Mg2Pb2SSeTe2 (P4mm)

This crystal was built from Cd4SSeTe2 (P4/mmm; itself made from CdS by substitution) by replacing Cd by Mg, then rearranging the Se and Te atoms into a pattern of space group P4mm, then making a 1 + 1 superlattice of Mg and Zn (100) planes, then replacing Zn by Pb.

Method
Structure relaxed by rev-vdW-DF2 in the program VASP.

Computing times, on virtual CPUs of a shared server
Method | k-points | One run
rev-vdW-DF2 (VASP) | 9×9×3 | 3.3 min on 1 CPU
r2SCAN+rVV10 (VASP) | 9×9×3 | 10 min on 2 CPUs
One run is the wall time to compute the 8-atom cell from scratch, at fixed geometry with those k-points, plus any analysis of its bands, orbitals and charges, which differs between methods.

A machine-learned potential finds that this structure, once disturbed, distorts and gains at least 39 meV per atom. The formation energy's elemental references include the S8 molecule.

Properties
Property | rev-vdW-DF2
Formation energy (eV/atom) | −0.678
Volume per atom (Å³) | 27.90

It has no band gap in rev-vdW-DF2.

Structure
data_Mg2Pb2SSeTe2
_symmetry_space_group_name_H-M 'P4mm'
_symmetry_Int_Tables_number 99
_cell_length_a 4.31
_cell_length_b 4.31
_cell_length_c 12.015
_cell_angle_alpha 90
_cell_angle_beta 90
_cell_angle_gamma 90
loop_
_atom_site_label
_atom_site_fract_x
_atom_site_fract_y
_atom_site_fract_z
S1 0 0 0.0052
Te1 0 0 0.5018
Pb1 0 0 0.7687
Mg1 0.5 0.5 0.0085
Pb2 0 0 0.2352
Mg2 0.5 0.5 0.4765
Se1 0.5 0.5 0.2388
Te2 0.5 0.5 0.7652